Relaxed structures: ZrTiPt2Sn2

One point defect at a time was put into ZrTiPt2Sn2: Pt-on-Ti antisite; Pt-on-Zr antisite; Sn vacancy (4-fold site). The perfect cell has 24 atoms. Its lattice was held, and the atoms relaxed.

ZrTiPt2Sn2 (R3m), relaxed in r2SCAN (VASP):
{"group": "R3m", "cell": {"a": 4.447, "c": 21.805}, "sites": [["Pt", "3a", 0, 0, 0.377], ["Pt", "3a", 0, 0, 0.8736], ["Sn", "3a", 0, 0, 0.2479], ["Sn", "3a", 0, 0, 0.7518], ["Ti", "3a", 0, 0, 0.4996], ["Zr", "3a", 0, 0, 0.0002]]}

ZrTiPt2Sn2 (R3m), relaxed in PBE (Quantum ESPRESSO):
{"group": "R3m", "cell": {"a": 4.468, "c": 21.906}, "sites": [["Pt", "3a", 0, 0, 0.1263], ["Pt", "3a", 0, 0, 0.6232], ["Sn", "3a", 0, 0, 0.2482], ["Sn", "3a", 0, 0, 0.752], ["Ti", "3a", 0, 0, 0.5003], ["Zr", "3a", 0, 0, 0.9999]]}

A neutral Pt-on-Ti antisite in ZrTiPt2Sn2 (R3m), 24-atom cell, relaxed in r2SCAN (VASP):
{"group": "R3m", "cell": {"a": 8.894, "c": 21.805}, "sites": [["Pt", "3a", 0, 0, 0.0014], ["Pt", "3a", 0, 0, 0.1252], ["Pt", "3a", 0, 0, 0.6265], ["Pt", "9b", 0.0002, 0.5001, 0.1231], ["Pt", "9b", 0.1701, 0.3402, 0.9585], ["Sn", "3a", 0, 0, 0.2521], ["Sn", "3a", 0, 0, 0.7484], ["Sn", "9b", 0.1668, 0.3337, 0.0808], ["Sn", "9b", 0.1674, 0.3347, 0.5859], ["Ti", "9b", 0.1691, 0.3383, 0.3344], ["Zr", "3a", 0, 0, 0.5001], ["Zr", "9b", 0.0023, 0.5012, 0.4993]]}

A neutral Pt-on-Ti antisite in ZrTiPt2Sn2 (R3m), 24-atom cell, relaxed in PBE (Quantum ESPRESSO):
{"group": "R3m", "cell": {"a": 8.936, "c": 21.906}, "sites": [["Pt", "3a", 0, 0, 0.3745], ["Pt", "3a", 0, 0, 0.4982], ["Pt", "3a", 0, 0, 0.8736], ["Pt", "9b", 0.0068, 0.5034, 0.875], ["Pt", "9b", 0.1668, 0.3336, 0.71], ["Sn", "3a", 0, 0, 0.248], ["Sn", "3a", 0, 0, 0.7516], ["Sn", "9b", 0.0004, 0.5002, 0.7526], ["Sn", "9b", 0.0013, 0.5006, 0.2474], ["Ti", "9b", 0.0051, 0.5025, 0.4991], ["Zr", "3a", 0, 0, 0.9998], ["Zr", "9b", 0.1679, 0.3357, 0.3339]]}

A neutral Pt-on-Zr antisite in ZrTiPt2Sn2 (R3m), 24-atom cell, relaxed in r2SCAN (VASP):
{"group": "R3m", "cell": {"a": 8.894, "c": 21.805}, "sites": [["Pt", "3a", 0, 0, 0.1276], ["Pt", "3a", 0, 0, 0.623], ["Pt", "3a", 0, 0, 0.9988], ["Pt", "9b", 0.1667, 0.3334, 0.4598], ["Pt", "9b", 0.1676, 0.3352, 0.9567], ["Sn", "3a", 0, 0, 0.248], ["Sn", "3a", 0, 0, 0.752], ["Sn", "9b", 0.0042, 0.5021, 0.7515], ["Sn", "9b", 0.1681, 0.3363, 0.5822], ["Ti", "3a", 0, 0, 0.5001], ["Ti", "9b", 0.0047, 0.5023, 0.4992], ["Zr", "9b", 0.1677, 0.3354, 0.3341]]}

A neutral Pt-on-Zr antisite in ZrTiPt2Sn2 (R3m), 24-atom cell, relaxed in PBE (Quantum ESPRESSO):
{"group": "R3m", "cell": {"a": 8.936, "c": 21.906}, "sites": [["Pt", "3a", 0, 0, 0.0014], ["Pt", "3a", 0, 0, 0.3769], ["Pt", "3a", 0, 0, 0.8725], ["Pt", "9b", 0.0023, 0.5011, 0.3765], ["Pt", "9b", 0.1667, 0.3333, 0.207], ["Sn", "3a", 0, 0, 0.2481], ["Sn", "3a", 0, 0, 0.752], ["Sn", "9b", 0.003, 0.5015, 0.7511], ["Sn", "9b", 0.1687, 0.3374, 0.5818], ["Ti", "3a", 0, 0, 0.4999], ["Ti", "9b", 0.169, 0.3379, 0.8342], ["Zr", "9b", 0.0019, 0.501, 0.9992]]}

A neutral Sn vacancy (4-fold site) in ZrTiPt2Sn2 (R3m), 24-atom cell, relaxed in r2SCAN (VASP):
{"group": "R3m", "cell": {"a": 8.894, "c": 21.805}, "sites": [["Pt", "3a", 0, 0, 0.1296], ["Pt", "3a", 0, 0, 0.6231], ["Pt", "9b", 0.0061, 0.503, 0.6233], ["Pt", "9b", 0.1672, 0.3345, 0.4589], ["Sn", "3a", 0, 0, 0.7504], ["Sn", "9b", 0.0037, 0.5018, 0.2472], ["Sn", "9b", 0.1673, 0.3347, 0.0869], ["Ti", "3a", 0, 0, 0.4997], ["Ti", "9b", 0.0022, 0.5011, 0.5007], ["Zr", "3a", 0, 0, 0.0027], ["Zr", "9b", 0.0047, 0.5023, 0.9984]]}

A neutral Sn vacancy (4-fold site) in ZrTiPt2Sn2 (R3m), 24-atom cell, relaxed in PBE (Quantum ESPRESSO):
{"group": "R3m", "cell": {"a": 8.936, "c": 21.906}, "sites": [["Pt", "3a", 0, 0, 0.37], ["Pt", "3a", 0, 0, 0.8768], ["Pt", "9b", 0.001, 0.5005, 0.3746], ["Pt", "9b", 0.1691, 0.3383, 0.21], ["Sn", "3a", 0, 0, 0.7495], ["Sn", "9b", 0.001, 0.5005, 0.7465], ["Sn", "9b", 0.1684, 0.3368, 0.5861], ["Ti", "3a", 0, 0, 0.0004], ["Ti", "9b", 0.1679, 0.3357, 0.3327], ["Zr", "3a", 0, 0, 0.4973], ["Zr", "9b", 0.1688, 0.3376, 0.8348]]}
